Relaxed structures: HfZr4N5

Films of HfZr4N5 with (001) faces were cut to different thicknesses. Each has the bulk's composition, and bare surfaces. The in-plane lattice was held at the bulk's, and all atoms relaxed.

The (001) surface of HfZr4N5 (I4/m), 4.5 Å film, relaxed in PBEsol (Quantum ESPRESSO):
20
Lattice="7.1834 0 0 0 7.1834 0 0 0 15.2687" pbc="T T F"
N 4.302 1.469 6.478
N 1.469 2.881 6.478
N 5.714 4.302 6.478
N 2.881 5.714 6.478
N 0 0 6.557
Zr 2.171 0.719 6.577
Zr 6.465 2.171 6.577
Hf 3.592 3.592 6.578
Zr 0.719 5.012 6.577
Zr 5.012 6.465 6.577
Hf 0 0 8.691
Zr 4.31 1.421 8.691
Zr 1.421 2.873 8.691
N 3.592 3.592 8.712
Zr 5.763 4.31 8.691
Zr 2.873 5.763 8.691
N 2.123 0.71 8.791
N 6.473 2.123 8.791
N 0.71 5.061 8.791
N 5.061 6.473 8.791

The (001) surface of HfZr4N5 (I4/m), 6.8 Å film, relaxed in PBEsol (Quantum ESPRESSO):
30
Lattice="7.1834 0 0 0 7.1834 0 0 0 17.5375" pbc="T T F"
N 4.303 1.468 6.412
N 1.468 2.88 6.412
N 5.716 4.303 6.412
N 2.88 5.716 6.412
N 0 0 6.458
Zr 2.158 0.722 6.625
Zr 6.461 2.158 6.625
Hf 3.592 3.592 6.641
Zr 0.722 5.025 6.625
Zr 5.025 6.461 6.625
Hf 0 0 8.769
N 2.122 0.715 8.769
Zr 4.301 1.425 8.769
N 6.468 2.122 8.769
Zr 1.425 2.883 8.769
N 3.592 3.592 8.769
Zr 5.759 4.301 8.769
N 0.715 5.062 8.769
Zr 2.883 5.759 8.769
N 5.062 6.468 8.769
Zr 2.158 0.722 10.912
Zr 6.461 2.158 10.912
Hf 3.592 3.592 10.896
Zr 0.722 5.025 10.912
Zr 5.025 6.461 10.912
N 0 0 11.079
N 4.303 1.468 11.125
N 1.468 2.88 11.125
N 5.716 4.303 11.125
N 2.88 5.716 11.125

The (001) surface of HfZr4N5 (I4/m), 9.1 Å film, relaxed in PBEsol (Quantum ESPRESSO):
40
Lattice="7.1834 0 0 0 7.1834 0 0 0 19.8062" pbc="T T F"
N 4.305 1.471 6.448
N 1.471 2.879 6.448
N 5.713 4.305 6.448
N 2.879 5.713 6.448
N 0 0 6.503
Zr 2.159 0.718 6.602
Zr 6.465 2.159 6.602
Hf 3.592 3.592 6.625
Zr 0.718 5.024 6.602
Zr 5.024 6.465 6.602
N 2.117 0.715 8.743
N 6.468 2.117 8.743
N 3.592 3.592 8.747
N 0.715 5.067 8.743
N 5.067 6.468 8.743
Hf 0 0 8.788
Zr 4.3 1.426 8.788
Zr 1.426 2.883 8.788
Zr 5.758 4.3 8.788
Zr 2.883 5.758 8.788
Zr 2.166 0.708 11.018
Zr 6.475 2.166 11.018
Hf 3.592 3.592 11.018
Zr 0.708 5.017 11.018
Zr 5.017 6.475 11.018
N 0 0 11.059
N 4.307 1.475 11.063
N 1.475 2.876 11.063
N 5.708 4.307 11.063
N 2.876 5.708 11.063
Hf 0 0 13.182
Zr 4.31 1.433 13.204
Zr 1.433 2.874 13.204
Zr 5.751 4.31 13.204
Zr 2.874 5.751 13.204
N 3.592 3.592 13.303
N 2.121 0.713 13.358
N 6.47 2.121 13.358
N 0.713 5.062 13.358
N 5.062 6.47 13.358
